Crystal record: Ba3SrZn4O8 (Pm)

Ba3SrZn4O8 was built from SrZnO2 (Pnma) by replacing 75% of the Sr by Ba in an ordered pattern.

r2SCAN: meta-GGA DFT, gave the structure
HSE06: hybrid DFT, at the r2SCAN geometry
PBEsol: plane-wave DFT, relaxed for itself

Computing times, on virtual CPUs of a shared AMD EPYC server
Method | k-points | One run
r2SCAN | 4×7×2 | 1.9 min on 1 CPU
PBEsol | 4×7×2 | 79 s on 1 CPU
HSE06 | 2×4×1 | 61 s on 1 CPU
DD-RSH-CAM+SOC | 2×4×1 | 5.6 min on 2 CPUs
One run is the wall time to compute the 16-atom cell from scratch, at fixed geometry with those k-points, plus any analysis of its bands, orbitals and charges, which differs between methods. One run of DD-RSH-CAM+SOC leaves out the run for its permittivity.

Property | r2SCAN | HSE06 | PBEsol
Band gap (eV) | 2.75 | 3.82 | 2.21
Formation energy (eV/atom) | −2.264 | n/a | −2.105
Volume per atom (Å³) | 15.07 | n/a | 14.76
Mean static permittivity | 18.2 | n/a | 18.6
Bulk modulus (GPa) | n/a | n/a | 102
Harmonic-mean electron mass (m_e) | 0.348 | n/a | 0.321

In r2SCAN the gap is direct; the valence edge is mainly O p. The hybrid DD-RSH-CAM+SOC in a DFT program disagrees on the band gap, giving 5.28 eV.

At 0 K, r2SCAN finds no imaginary vibration at the zone centre. Its r2SCAN energy of mixing from SrZnO2 and BaZnO2 in the Pnma structure is +9 meV/atom.

The crystal is monoclinic (Pm). Its primitive cell in fractional coordinates:
a, b, c = 5.912, 3.445, 11.842 Å; α, β, γ = 90°, 89.75°, 90°
O 0.5023 0.25 0.2472
O 0.4826 0.75 0.7614
O 0.9969 0.75 0.7533
O 0.0076 0.25 0.2482
O 0.7671 0.25 0.9437
O 0.2518 0.75 0.0462
O 0.7513 0.75 0.4424
O 0.2554 0.25 0.5602
Zn 0.7536 0.25 0.3564
Zn 0.2466 0.75 0.6452
Zn 0.743 0.75 0.8617
Zn 0.2558 0.25 0.1354
Ba 0.7422 0.25 0.627
Ba 0.2539 0.75 0.3766
Ba 0.7574 0.75 0.121
Sr 0.2323 0.25 0.8742

Sr has 7 O at 2.63 to 2.87 Å.